Relaxed structures: Sn2Si6C7Ge

The amount of P in Sn2Si6C7Ge was varied, by putting it in place of one C atom (site 5 of 7) in cells of 48 and 16 atoms. In each cell the atoms and the lattice relaxed.

Sn2Si6C7Ge (P3m1), relaxed in PBEsol (GPAW):
{"group": "P3m1", "cell": {"a": 3.259, "c": 22.112}, "sites": [["C", "1a", 0, 0, 0.2829], ["C", "1a", 0, 0, 0.5068], ["C", "1a", 0, 0, 0.7316], ["C", "1a", 0, 0, 0.9812], ["C", "1b", "1/3", "2/3", 0.6192], ["C", "1c", "2/3", "1/3", 0.3935], ["C", "1c", "2/3", "1/3", 0.8709], ["Ge", "1b", "1/3", "2/3", 0.126], ["Si", "1a", 0, 0, 0.0664], ["Si", "1a", 0, 0, 0.3672], ["Si", "1a", 0, 0, 0.5925], ["Si", "1b", "1/3", "2/3", 0.7053], ["Si", "1c", "2/3", "1/3", 0.4797], ["Si", "1c", "2/3", "1/3", 0.9547], ["Sn", "1a", 0, 0, 0.8309], ["Sn", "1b", "1/3", "2/3", 0.2433]]}

P substituting for C (site 5 of 7) in Sn2Si6C7Ge (P3m1), 4.76% P, relaxed in PBEsol (GPAW):
{"group": "P31m", "cell": {"a": 5.707, "c": 22.161}, "sites": [["C", "2b", "1/3", "2/3", 0.3808], ["C", "3c", 0, 0.3319, 0.6086], ["C", "3c", 0, 0.3321, 0.127], ["C", "3c", 0, 0.6611, 0.4966], ["C", "3c", 0, 0.6628, 0.2659], ["C", "3c", 0, 0.6661, 0.7187], ["C", "3c", 0, 0.6665, 0.0172], ["Ge", "1a", 0, 0, 0.8742], ["Ge", "2b", "1/3", "2/3", 0.8745], ["P", "1a", 0, 0, 0.383], ["Si", "1a", 0, 0, 0.284], ["Si", "2b", "1/3", "2/3", 0.2932], ["Si", "3c", 0, 0.3311, 0.5228], ["Si", "3c", 0, 0.3329, 0.0432], ["Si", "3c", 0, 0.6234, 0.4122], ["Si", "3c", 0, 0.6666, 0.6344], ["Si", "3c", 0, 0.6671, 0.932], ["Sn", "1a", 0, 0, 0.757], ["Sn", "2b", "1/3", "2/3", 0.7574], ["Sn", "3c", 0, 0.6647, 0.166]]}

P substituting for C (site 5 of 7) in Sn2Si6C7Ge (P3m1), 14.3% P, relaxed in PBEsol (GPAW):
16
Lattice="3.3325 0 0 -1.6662 2.886 0 0 0 22.6772" pbc="T T T"
Si 0 0 1.614
Ge 0 1.924 2.827
Sn 0 1.924 5.42
C 0 0 6.259
Si 0 0 8.127
C 1.666 0.962 8.702
Si 1.666 0.962 10.604
C 0 0 11.16
Si 0 0 13.033
P 0 1.924 14.126
Si 0 1.924 16.401
C 0 0 16.877
Sn 0 0 19.121
C 1.666 0.962 19.967
Si 1.666 0.962 21.828
C 0 0 22.403
